Relaxed structures: W2MoO9

A uniaxial stress strained W2MoO9 along [001]. Positive strain is tensile. The atoms and the rest of the lattice relaxed, so that the only stress is the imposed one.

W2MoO9 (Cmmm), unstable to distortion according to a learned potential, relaxed in PBE (Quantum ESPRESSO):
{"group": "Cmmm", "cell": {"a": 5.415, "b": 16.239, "c": 3.828}, "sites": [["Mo", "2a", 0, 0, 0], ["O", "2d", 0, 0, 0.5], ["O", "4e", 0.25, 0.25, 0], ["O", "4j", 0, 0.334, 0.5], ["O", "8p", 0.2492, 0.083, 0], ["W", "4i", 0, 0.3337, 0]]}

W2MoO9 (Cmmm), -1.5% uniaxial strain along [001], relaxed in PBE (Quantum ESPRESSO):
{"group": "Cmmm", "cell": {"a": 5.42, "b": 16.256, "c": 3.771}, "sites": [["Mo", "2a", 0, 0, 0], ["O", "2d", 0, 0, 0.5], ["O", "4e", 0.25, 0.25, 0], ["O", "4j", 0, 0.334, 0.5], ["O", "8p", 0.2492, 0.083, 0], ["W", "4i", 0, 0.3337, 0]]}

W2MoO9 (Cmmm), +1.5% uniaxial strain along [001], relaxed in PBE (Quantum ESPRESSO):
{"group": "Cmmm", "cell": {"a": 5.409, "b": 16.224, "c": 3.886}, "sites": [["Mo", "2a", 0, 0, 0], ["O", "2d", 0, 0, 0.5], ["O", "4e", 0.25, 0.25, 0], ["O", "4j", 0, 0.334, 0.5], ["O", "8p", 0.2492, 0.083, 0], ["W", "4i", 0, 0.3337, 0]]}

W2MoO9 (Cmmm), +3% uniaxial strain along [001], relaxed in PBE (Quantum ESPRESSO):
{"group": "Cmmm", "cell": {"a": 5.404, "b": 16.206, "c": 3.943}, "sites": [["Mo", "2a", 0, 0, 0], ["O", "2d", 0, 0, 0.5], ["O", "4e", 0.25, 0.25, 0], ["O", "4j", 0, 0.334, 0.5], ["O", "8p", 0.2493, 0.083, 0], ["W", "4i", 0, 0.3337, 0]]}

W2MoO9 (Cmmm), +3% uniaxial strain along [001], other dimensions held, relaxed in PBE (Quantum ESPRESSO):
{"group": "Cmmm", "cell": {"a": 5.415, "b": 16.238, "c": 3.943}, "sites": [["Mo", "2a", 0, 0, 0], ["O", "2d", 0, 0, 0.5], ["O", "4e", 0.25, 0.25, 0], ["O", "4j", 0, 0.3339, 0.5], ["O", "8p", 0.2493, 0.083, 0], ["W", "4i", 0, 0.3337, 0]]}
